Computed properties of InAl3N2P2 (Cm)

This crystal was modelled from GaAl3N2As2 (Cm; itself made from AlN by substitution) by replacing Ga by In, then replacing As by P.

Method
r2SCAN: meta-GGA DFT, gave the structure
PBEsol: plane-wave DFT, relaxed for itself
HSE06: hybrid DFT, relaxed for itself

Computing times, on virtual CPUs of a shared Intel Xeon server
Method | k-points | One run
r2SCAN | 11×7×11 | 4.3 min on 2 CPUs
PBEsol | 11×7×11 | 3.1 min on 1 CPU
r2SCAN+SOC | 11×7×11 | 5 min on 2 CPUs
HSE06 | 9×6×9 | 2.3 min on 6 CPUs
HSEsol | 9×6×9 | 2.3 min on 6 CPUs
One run is the wall time to compute the 8-atom cell from scratch, at fixed geometry with those k-points, plus any analysis of its bands, orbitals and charges, which differs between methods.

The formation energy's elemental references include orthorhombic P. The hardness isn't simulated, but is estimated as 0.151 times the shear modulus, by Teter's empirical rule. In tests on known covalent crystals, that was typically within 20% of the measured hardness, and at times 50% off. It leaves out the hardening of real samples by alloying, dopants and other defects. The density of states is a broadened average over interpolated bands, and can be 20% or more from the value at the Fermi level itself.

Structure
The crystal is monoclinic (Cm). Its primitive cell in extended XYZ format, in Å:
8
Lattice="0 3.5289 0 -2.9011 0 5.4854 3.635 -1.7645 5.5455" pbc="T T T"
N -1.593 1.764 7.364
N 2.194 1.764 6.987
Al 1.407 0 2.821
Al 0.27 1.764 6.352
Al -0.529 1.764 1.038
In -1.797 0 3.6
P 0.324 0 9.71
P 0.218 0 4.906

Properties
Property | r2SCAN | PBEsol | HSE06
Formation energy (eV/atom) | −0.583 | −0.481 | −0.506
Volume per atom (Å³) | 15.89 | 15.74 | 15.81
Bulk modulus (GPa) | n/a | 104 | n/a
Vickers hardness estimate (GPa) | n/a | 6.9 | n/a
Density of states at E_F (states/eV per atom) | 0.03 | 0.06 | n/a

It has no band gap in r2SCAN, and the states at the Fermi level are mainly P p. The machine-learned potential MACE-MPA-0 has no result, as it relaxes the parent to another structure.

Stability
At 0 K, r2SCAN finds no imaginary vibration at the zone centre.